Trigonal YPd4Cu2Ga from first principles

The starting structure is a calculated one from the Alexandria database (agm004792272).

Method
The geometry is from r2SCAN (our DFT code, 500 eV cutoff) under symmetry constraints. Values from PBEsol (our DFT code) and the machine-learned potential PET-OMAD-S follow a separate relaxation.

Computing times, on virtual CPUs of a shared AMD EPYC server
Method | k-points | One run
r2SCAN (our DFT code) | 9×9×9 | 66 s on 1 CPU
r2SCAN (GPAW) | 9×9×9 | not given
PBEsol (our DFT code) | 9×9×9 | 46 s on 1 CPU
r2SCAN (our DFT code, second run) | 9×9×9 | 64 s on 1 CPU
HSE06 (our DFT code) | 7×7×7 | 94 s on 8 CPUs
PET-OMAD-S | n/a | under 1 s on 1 CPU
PBEsol+DMFT (w2dynamics) | 10×10×10 | not given
One run is the wall time to compute the 8-atom cell from scratch, at fixed geometry with those k-points, plus any analysis of its bands, orbitals and charges, which differs between methods. DMFT's k-points and times are for primitive cells, which can have fewer atoms, and one run covers its bands and all the iterations of its loop.

A machine-learned potential finds that this structure, once disturbed, distorts and gains at least 16 meV per atom. The density of states is a broadened average over interpolated bands, and can be 20% or more from the value at the Fermi level itself.

Structure
data_YPd4Cu2Ga
_symmetry_space_group_name_H-M 'R-3m'
_symmetry_Int_Tables_number 166
_cell_length_a 4.385
_cell_length_b 4.385
_cell_length_c 22.227
_cell_angle_alpha 90
_cell_angle_beta 90
_cell_angle_gamma 120
loop_
_atom_site_label
_atom_site_fract_x
_atom_site_fract_y
_atom_site_fract_z
Cu1 0 0 0.2519
Ga1 0 0 0.5
Y1 0 0 0
Pd1 0 0 0.1307
Pd2 0 0 0.3907

Stability
At 0 K, PET-OMAD-S finds almost no stiffness against one strain.

Properties
Method | Formation energy (eV/atom) | Volume per atom (Å³) | Density of states at E_F (states/eV per atom)
r2SCAN | −0.541 | 15.42 | 0.42
PBEsol | −0.530 | 15.06 | 0.45
PET-OMAD-S | −0.544 | 15.03 | n/a

It has no band gap in r2SCAN. It has none in HSE06 either. Dynamical mean-field theory (PBEsol+DMFT in w2dynamics; U = 5.1 eV and J = 0.7 eV on Pd d) describes the paramagnet at 600 K. Such results depend on U and J. The paramagnet is a Fermi liquid. It has a mass enhancement of 1.0 and no large unscreened d moment.